La2ScGaO6 (C2/m)

This crystal was derived from Lu2ScAlO6 (C2/m; itself made from LaAlO3 by substitution) by replacing Lu by La, then replacing Al by Ga.

How was it computed?
The geometry is from HSE06 (our DFT code, 420 eV cutoff) under symmetry constraints. Values from r2SCAN (our DFT code) and the machine-learned potential SevenNet-l3i5 follow a separate relaxation.

Computing times, on virtual CPUs of a shared Intel Xeon server
Method | k-points | One run
HSE06 (our DFT code) | 4×4×4 | 8.9 min on 2 CPUs
r2SCAN (our DFT code) | 6×6×6 | 2.7 min on 2 CPUs
r2SCAN+rVV10 (our DFT code) | 6×6×6 | 90 s on 2 CPUs
PBEsol0 (VASP) | 3×3×3 | not given
G0W0@r2SCAN (VASP) | 4×4×4 | not given
evGW0@r2SCAN (VASP) | 2×2×2 | not given
G0W0+BSE (VASP) | 5×5×5 | not given
SevenNet-l3i5 | n/a | 2.5 s on 1 CPU
One run is the wall time to compute the 10-atom cell from scratch, at fixed geometry with those k-points, plus any analysis of its bands, orbitals and charges, which differs between methods. Semilocal runs correct the energies, forces and stresses of HSE06 (our DFT code) for a coarse k-mesh, and a single run's time leaves them out. The time of a method with +BSE in its name includes its semilocal bands and screening, but not the run whose gap it borrows.

A machine-learned potential finds that this structure, once disturbed, distorts and gains at least 12 meV per atom.

Where are the atoms?
data_La2ScGaO6
_symmetry_space_group_name_H-M 'C2/m'
_symmetry_Int_Tables_number 12
_cell_length_a 9.689
_cell_length_b 5.579
_cell_length_c 5.625
_cell_angle_alpha 90
_cell_angle_beta 124.92
_cell_angle_gamma 90
loop_
_atom_site_label
_atom_site_fract_x
_atom_site_fract_y
_atom_site_fract_z
O1 0.0512 0.2457 0.3083
O2 0.7554 0 0.1634
Ga1 0 0 0.5
Sc1 0 0.5 0
La1 0.2519 0 0.2638

What is known of its stability?
At 0 K, SevenNet-l3i5 finds it unstable, with imaginary vibration in a supercell of 80 atoms (down to 72i cm⁻¹).

What does the calculation predict?
Band gap (eV): HSE06 gives 5.58, r2SCAN gives 4.55
Formation energy (eV/atom): HSE06 gives −3.234, r2SCAN gives −3.395, SevenNet-l3i5 gives −3.094
Volume per atom (Å³): HSE06 gives 12.47, r2SCAN gives 12.52, SevenNet-l3i5 gives 12.84
Bulk modulus (GPa): SevenNet-l3i5 gives 156

In HSE06 the gap is indirect. The self-consistent evGW0@r2SCAN in the program VASP gives a band gap of 6.00 eV. Excitons were added by the Bethe-Salpeter equation (G0W0+BSE, in VASP), on PBEsol bands moved rigidly to the gap of G0W0@r2SCAN. The equation's k-mesh and limited bands can put its refractive index 5% off, or 10% near the absorption edge. Too narrow a borrowed gap puts the excitons too low by as much, and an index too high. In G0W0+BSE, the mean refractive index at 589 nm is 2.20.